Relaxed structures: ZrNb2TaSi8

One point defect at a time was put into ZrNb2TaSi8: Si vacancy (next to 3 Nb, 9 Si and 2 Zr); Nb vacancy. The perfect cell has 36 atoms. Its lattice was held, and the atoms relaxed.

ZrNb2TaSi8 (C222), relaxed in PBE (VASP):
{"group": "C222", "cell": {"a": 4.882, "b": 8.769, "c": 8.502}, "sites": [["Nb", "4k", 0.25, 0.25, 0.2523], ["Si", "4i", 0, 0, 0.1557], ["Si", "4j", 0, 0.5, 0.349], ["Si", "4k", 0.25, 0.25, 0.5963], ["Si", "4k", 0.25, 0.25, 0.9024], ["Ta", "2d", 0, 0, 0.5], ["Zr", "2b", 0, 0.5, 0]]}

A neutral Si vacancy (next to 3 Nb, 9 Si and 2 Zr) in ZrNb2TaSi8 (C222), 36-atom cell, relaxed in PBE (VASP):
35
Lattice="0 0 8.5018 7.3229 4.3847 0 -7.3229 4.3847 0" pbc="T T T"
Zr -4.936 4.313 0.047
Zr 0.054 4.456 0.047
Si -1.188 2.203 0.792
Si 3.629 2.181 0.792
Si -2.441 4.385 1.33
Si 2.464 4.385 1.382
Si 7.3 4.384 1.382
Nb -3.612 2.187 2.142
Nb -1.269 6.583 2.142
Nb 1.22 2.192 2.161
Si -4.89 4.359 2.934
Si 0.008 4.41 2.934
Si 4.882 4.385 2.955
Si 1.22 6.577 3.268
Si -1.226 2.188 3.436
Si 3.667 2.197 3.436
Ta -2.441 4.385 4.237
Ta 2.439 4.389 4.266
Ta 0.002 8.765 4.266
Si -3.663 2.197 5.052
Si 1.22 2.192 5.068
Si -1.219 6.573 5.052
Si -4.871 4.382 5.539
Si -0.011 4.387 5.539
Si 4.882 4.385 5.544
Nb 1.22 6.577 6.253
Nb -1.225 2.198 6.374
Nb -3.657 6.571 6.374
Si -2.441 4.385 7.181
Si 2.43 4.405 7.169
Si 0.011 8.749 7.169
Si 1.22 2.192 7.74
Si 3.58 6.54 7.725
Si -1.139 6.614 7.725
Zr 4.882 4.385 8.495

A neutral Nb vacancy in ZrNb2TaSi8 (C222), 36-atom cell, relaxed in PBE (VASP):
35
Lattice="0 0 8.5018 7.3229 4.3847 0 -7.3229 4.3847 0" pbc="T T T"
Zr -4.881 4.394 0.022
Zr -0.001 4.376 0.022
Si -1.229 2.194 0.783
Si -3.653 6.576 0.783
Si 1.22 6.577 0.85
Si -2.441 4.385 1.349
Si 2.448 4.398 1.335
Si -0.007 8.756 1.335
Nb -3.656 2.194 2.148
Nb 1.22 2.192 2.131
Nb -1.226 6.576 2.148
Si -4.877 4.377 2.983
Si -0.005 4.393 2.983
Si 4.882 4.385 2.952
Si 1.22 6.577 3.428
Si -1.225 2.186 3.472
Si 3.666 2.198 3.472
Ta -0.018 0.011 4.236
Ta 2.459 4.373 4.236
Ta -2.441 4.385 4.282
Si 1.22 2.192 5.051
Si -1.186 6.584 5.06
Si 3.627 6.571 5.06
Si 4.882 4.385 5.533
Si -4.989 4.314 5.682
Si 0.107 4.455 5.682
Nb -1.216 2.198 6.349
Nb -3.666 6.571 6.349
Si 2.36 4.452 7.015
Si 0.081 8.702 7.015
Si -2.441 4.385 7.16
Si -3.681 2.208 7.698
Si 1.22 2.192 7.671
Si -1.201 6.561 7.698
Zr 4.882 4.385 8.451
